Relaxed structures: Y3NbRu4

Films of Y3NbRu4 with (110) faces were cut to different thicknesses. Each has the bulk's composition, and bare surfaces. Indices refer to the conventional cell of the ordered crystal (P4/mmm). The in-plane lattice was held at the bulk's, and all atoms relaxed.

The (110) surface of Y3NbRu4 (P4/mmm), 4.6 Å film, relaxed in r2SCAN:
16
Lattice="13.5803 0 0 0 4.6689 0 0 0 15.3129" pbc="T T F"
Y 3.764 2.334 5.952
Y 9.816 2.334 5.952
Y 0 2.334 6.346
Ru 5.322 0 6.728
Ru 8.259 0 6.728
Nb 6.79 2.334 6.658
Ru 2.167 0 7.251
Ru 11.413 0 7.251
Ru 2.167 2.334 8.062
Ru 11.413 2.334 8.062
Ru 5.322 2.334 8.585
Ru 8.259 2.334 8.585
Nb 6.79 0 8.655
Y 0 0 8.967
Y 3.764 0 9.361
Y 9.816 0 9.361

The (110) surface of Y3NbRu4 (P4/mmm), 4.6 Å film, relaxed in PBEsol:
16
Lattice="13.4514 0 0 0 4.6258 0 0 0 15.3129" pbc="T T F"
Y 3.728 2.313 5.924
Y 9.724 2.313 5.924
Y 0 2.313 6.379
Ru 5.244 0 6.738
Ru 8.208 0 6.738
Nb 6.726 2.313 6.665
Ru 2.189 0 7.245
Ru 11.262 0 7.245
Ru 2.189 2.313 8.068
Ru 11.262 2.313 8.068
Nb 6.726 0 8.648
Ru 5.244 2.313 8.575
Ru 8.208 2.313 8.575
Y 0 0 8.934
Y 3.728 0 9.389
Y 9.724 0 9.389

The (110) surface of Y3NbRu4 (P4/mmm), 6.9 Å film, relaxed in r2SCAN:
24
Lattice="13.5803 0 0 0 4.6689 0 0 0 17.6258" pbc="T T F"
Y 3.494 2.334 6.241
Y 10.086 2.334 6.241
Y 0 2.334 6.385
Ru 1.728 0 6.554
Ru 11.853 0 6.554
Ru 5.385 0 6.7
Ru 8.195 0 6.7
Nb 6.79 2.334 6.745
Y 0 0 8.813
Y 3.386 0 8.813
Nb 6.79 0 8.813
Y 10.195 0 8.813
Ru 1.774 2.334 8.813
Ru 5.252 2.334 8.813
Ru 8.328 2.334 8.813
Ru 11.806 2.334 8.813
Ru 5.385 0 10.926
Ru 8.195 0 10.926
Nb 6.79 2.334 10.881
Ru 1.728 0 11.071
Ru 11.853 0 11.071
Y 0 2.334 11.24
Y 3.494 2.334 11.385
Y 10.086 2.334 11.385

The (110) surface of Y3NbRu4 (P4/mmm), 6.9 Å film, relaxed in PBEsol:
24
Lattice="13.4514 0 0 0 4.6258 0 0 0 17.6258" pbc="T T F"
Y 3.452 2.313 6.254
Y 10 2.313 6.254
Y 0 2.313 6.398
Ru 1.715 0 6.615
Ru 11.736 0 6.615
Ru 5.314 0 6.714
Ru 8.137 0 6.714
Nb 6.726 2.313 6.758
Y 0 0 8.813
Y 3.365 0 8.813
Nb 6.726 0 8.813
Y 10.087 0 8.813
Ru 1.769 2.313 8.813
Ru 5.19 2.313 8.813
Ru 8.261 2.313 8.813
Ru 11.682 2.313 8.813
Ru 5.314 0 10.912
Ru 8.137 0 10.912
Nb 6.726 2.313 10.868
Ru 1.715 0 11.011
Ru 11.736 0 11.011
Y 0 2.313 11.228
Y 3.452 2.313 11.372
Y 10 2.313 11.372

The (110) surface of Y3NbRu4 (P4/mmm), 9.3 Å film, relaxed in r2SCAN:
32
Lattice="13.5803 0 0 0 4.6689 0 0 0 19.9387" pbc="T T F"
Y 3.534 2.334 6.244
Y 10.046 2.334 6.244
Y 0 2.334 6.336
Ru 1.748 0 6.514
Ru 11.832 0 6.514
Ru 5.416 0 6.741
Ru 8.164 0 6.741
Nb 6.79 2.334 6.787
Ru 1.734 2.334 8.706
Ru 11.847 2.334 8.706
Y 0 0 8.772
Y 3.368 0 8.757
Y 10.212 0 8.757
Ru 5.274 2.334 8.821
Ru 8.306 2.334 8.821
Nb 6.79 0 8.854
Ru 5.274 0 11.118
Ru 8.306 0 11.118
Nb 6.79 2.334 11.084
Ru 1.734 0 11.232
Ru 11.847 0 11.232
Y 0 2.334 11.167
Y 3.368 2.334 11.181
Y 10.212 2.334 11.181
Nb 6.79 0 13.152
Ru 5.416 2.334 13.198
Ru 8.164 2.334 13.198
Ru 1.748 2.334 13.425
Ru 11.832 2.334 13.425
Y 0 0 13.603
Y 3.534 0 13.695
Y 10.046 0 13.695

The (110) surface of Y3NbRu4 (P4/mmm), 9.3 Å film, relaxed in PBEsol:
32
Lattice="13.4514 0 0 0 4.6258 0 0 0 19.9387" pbc="T T F"
Y 3.488 2.313 6.278
Y 9.964 2.313 6.278
Y 0 2.313 6.36
Ru 1.735 0 6.582
Ru 11.717 0 6.582
Ru 5.341 0 6.764
Ru 8.11 0 6.764
Nb 6.726 2.313 6.804
Ru 1.719 2.313 8.706
Ru 11.732 2.313 8.706
Y 0 0 8.792
Y 3.34 0 8.777
Y 10.111 0 8.777
Ru 5.215 2.313 8.827
Ru 8.237 2.313 8.827
Nb 6.726 0 8.859
Ru 5.215 0 11.111
Ru 8.237 0 11.111
Y 0 2.313 11.147
Nb 6.726 2.313 11.079
Ru 1.719 0 11.233
Ru 11.732 0 11.233
Y 3.34 2.313 11.162
Y 10.111 2.313 11.162
Nb 6.726 0 13.135
Ru 5.341 2.313 13.175
Ru 8.11 2.313 13.175
Ru 1.735 2.313 13.356
Ru 11.717 2.313 13.356
Y 0 0 13.579
Y 3.488 0 13.66
Y 9.964 0 13.66

The (110) surface of Y3NbRu4 (P4/mmm), 11.6 Å film, relaxed in r2SCAN:
40
Lattice="13.5803 0 0 0 4.6689 0 0 0 22.2516" pbc="T T F"
Y 3.529 2.334 6.229
Y 10.052 2.334 6.229
Y 0 2.334 6.276
Ru 1.748 0 6.466
Ru 11.832 0 6.466
Ru 5.404 0 6.768
Ru 8.176 0 6.768
Nb 6.79 2.334 6.822
Y 0 0 8.705
Y 3.375 0 8.738
Y 10.205 0 8.738
Ru 1.741 2.334 8.674
Ru 11.839 2.334 8.674
Nb 6.79 0 8.907
Ru 5.283 2.334 8.854
Ru 8.297 2.334 8.854
Ru 1.714 0 11.126
Ru 5.295 0 11.126
Ru 8.286 0 11.126
Ru 11.866 0 11.126
Y 0 2.334 11.126
Y 3.367 2.334 11.126
Nb 6.79 2.334 11.126
Y 10.213 2.334 11.126
Nb 6.79 0 13.345
Ru 5.283 2.334 13.398
Ru 8.297 2.334 13.398
Y 0 0 13.547
Y 3.375 0 13.513
Y 10.205 0 13.513
Ru 1.741 2.334 13.578
Ru 11.839 2.334 13.578
Nb 6.79 2.334 15.429
Ru 5.404 0 15.483
Ru 8.176 0 15.483
Ru 1.748 0 15.786
Ru 11.832 0 15.786
Y 0 2.334 15.976
Y 3.529 2.334 16.022
Y 10.052 2.334 16.022

The (110) surface of Y3NbRu4 (P4/mmm), 11.6 Å film, relaxed in PBEsol:
40
Lattice="13.4514 0 0 0 4.6258 0 0 0 22.2516" pbc="T T F"
Y 0 2.313 6.313
Y 3.485 2.313 6.27
Y 9.966 2.313 6.27
Ru 1.736 0 6.542
Ru 11.716 0 6.542
Ru 5.333 0 6.802
Ru 8.118 0 6.802
Nb 6.726 2.313 6.846
Y 0 0 8.735
Ru 1.726 2.313 8.691
Ru 11.725 2.313 8.691
Y 3.346 0 8.768
Y 10.106 0 8.768
Nb 6.726 0 8.922
Ru 5.222 2.313 8.869
Ru 8.229 2.313 8.869
Ru 1.699 0 11.126
Ru 5.236 0 11.126
Ru 8.216 0 11.126
Ru 11.753 0 11.126
Y 0 2.313 11.126
Y 3.334 2.313 11.126
Nb 6.726 2.313 11.126
Y 10.117 2.313 11.126
Nb 6.726 0 13.33
Ru 5.222 2.313 13.382
Ru 8.229 2.313 13.382
Y 0 0 13.517
Y 3.346 0 13.484
Y 10.106 0 13.484
Ru 1.726 2.313 13.56
Ru 11.725 2.313 13.56
Ru 5.333 0 15.45
Ru 8.118 0 15.45
Nb 6.726 2.313 15.405
Ru 1.736 0 15.709
Ru 11.716 0 15.709
Y 0 2.313 15.938
Y 3.485 2.313 15.981
Y 9.966 2.313 15.981
